C16H16N2S4 (P-1)

This crystal was built from C16H16N2O4 (P-1) by replacing O by S.

We optimised the atoms and lattice with plane-wave r2SCAN+D3(BJ), keeping the symmetry. We then ran the hybrid HSE06+D3(BJ) on the result. For comparison we relaxed it with rVV10.

Computing times, on virtual CPUs of a shared AMD EPYC server
Method | k-points | One run
r2SCAN+D3(BJ) | 4×3×3 | 91 s on 1 CPU
rVV10 | 4×3×3 | 45 s on 1 CPU
r2SCAN | 4×3×3 | 43 s on 1 CPU
HISS | 3×2×2 | 2 min on 1 CPU
HSE06+D3(BJ) | 3×2×2 | 1.8 min on 1 CPU
One run is the wall time to compute the 38-atom cell from scratch, at fixed geometry with those k-points, plus any analysis of its bands, orbitals and charges, which differs between methods. Semilocal runs correct the energies, forces and stresses of HISS and HSE06+D3(BJ) for a coarse k-mesh, and a single run's time leaves them out.

An atom moved by 0.9 Å as the cell relaxed, so its bonds may not be those that it was built with. The cell's proportions changed by 51% as it relaxed. The formation energy's elemental references include diamond-cubic C and the S8 molecule. The HSE06+D3(BJ) k-mesh is coarse, which can put its gap about 0.05 eV off.

Triclinic, P-1 (No. 2), with a = 5.936 Å, b = 7.963 Å, c = 9.137 Å, α = 70.5°, β = 86.6°, γ = 80.3°
H 2i (0.240, 0.743, 0.155), 2i (0.387, 0.930, 0.095), 2i (0.021, 0.142, 0.074), 2i (0.132, 0.037, 0.847), 2i (0.783, 0.177, 0.356), 2i (0.663, 0.646, 0.010), 2i (0.011, 0.432, 0.155), 2i (0.085, 0.382, 0.434)
C 2i (0.491, 1/4, 0.582), 2i (0.234, 0.881, 0.154), 2i (0.016, 0.004, 0.081), 2i (0.440, 0.275, 0.419), 2i (0.608, 0.234, 0.316), 2i (0.361, 0.333, 0.113), 2i (0.181, 0.377, 0.204), 2i (0.221, 0.348, 0.359)
N 2i (0.572, 0.262, 0.167)
S 2i (0.308, 0.338, 0.691), 2i (0.246, 0.876, 0.353)

Property | r2SCAN+D3(BJ) | HSE06+D3(BJ) | rVV10
Band gap (eV) | 2.02 | 2.86 | 1.76
Formation energy (eV/atom) | −0.034 | n/a | −0.061
Volume per atom (Å³) | 10.56 | n/a | 10.57

In r2SCAN+D3(BJ) the gap is indirect; the valence edge is mainly S p; the conduction edge is mainly C p and S p.